Zr4Cr2IrRh (P4/mmm)

Zr4Cr2IrRh was modelled from Ti2CrRh (P4/mmm) by replacing Ti by Nb, then making a 1 + 1 superlattice of Rh and Ir (001) planes, then replacing Nb by Zr.

Method
PBEsol: plane-wave DFT (VASP), gave the structure
SevenNet-l3i5: machine-learned potential, relaxed for itself
r2SCAN: meta-GGA DFT (Quantum ESPRESSO), at the PBEsol geometry
OFR2: meta-GGA DFT (VASP), at the PBEsol geometry

Computing times, on virtual CPUs of a shared Intel Xeon server
Method | k-points | One run
PBEsol (VASP) | 12×12×3 | not given
r2SCAN (Quantum ESPRESSO) | 12×12×3 | 18 min on 16 CPUs
OFR2 (VASP) | 12×12×3 | not given
SevenNet-l3i5 | n/a | under 1 s on 1 CPU
PBEsol+DMFT (w2dynamics) | 12×12×4 | not given
One run is the wall time to compute the 8-atom cell from scratch, at fixed geometry with those k-points, plus any analysis of its bands, orbitals and charges, which differs between methods. DMFT's k-points and times are for primitive cells, which can have fewer atoms, and one run covers its bands and all the iterations of its loop.

OFR2 is an orbital-free form of r2SCAN, made for metals, which takes the density's Laplacian in place of the kinetic energy density. The density of states is a broadened average over interpolated bands, and can be 20% or more from the value at the Fermi level itself. The spins were started parallel, and another order may lie lower.

Structure
Tetragonal, P4/mmm (No. 123), with a = 3.227 Å, c = 12.919 Å
Zr 2g (0, 0, 0.1282), 2g (0, 0, 0.3725)
Cr 2h (1/2, 1/2, 0.2506)
Ir 1c (1/2, 1/2, 0)
Rh 1d (1/2, 1/2, 1/2)

Properties
Property | Method and value
Formation energy (eV/atom) | PBEsol gives −0.354, SevenNet-l3i5 gives −0.375
Spin moment per atom (μB) | PBEsol gives 0.21, r2SCAN gives 0.27, OFR2 gives 0.22
Volume per atom (Å³) | PBEsol gives 16.82, SevenNet-l3i5 gives 17.88
Bulk modulus (GPa) | SevenNet-l3i5 gives 142
Density of states at E_F (states/eV per atom) | PBEsol gives 0.77, r2SCAN gives 0.60, OFR2 gives 0.68

It has no band gap in PBEsol, and the states at the Fermi level are mainly Cr d and Zr d. Dynamical mean-field theory (PBEsol+DMFT in w2dynamics; U = 4.5 eV and J = 0.7 eV on Cr d; U = 4.5 eV and J = 0.67 eV on Rh d) describes the paramagnet at 600 K. Such results depend on U and J. The paramagnet is a Fermi liquid. It has a mass enhancement of 1.6 and unscreened d moments of up to 0.9 μB.

Stability
At 0 K, SevenNet-l3i5 finds it unstable, with imaginary vibration in a supercell of 32 atoms (down to 94i cm⁻¹).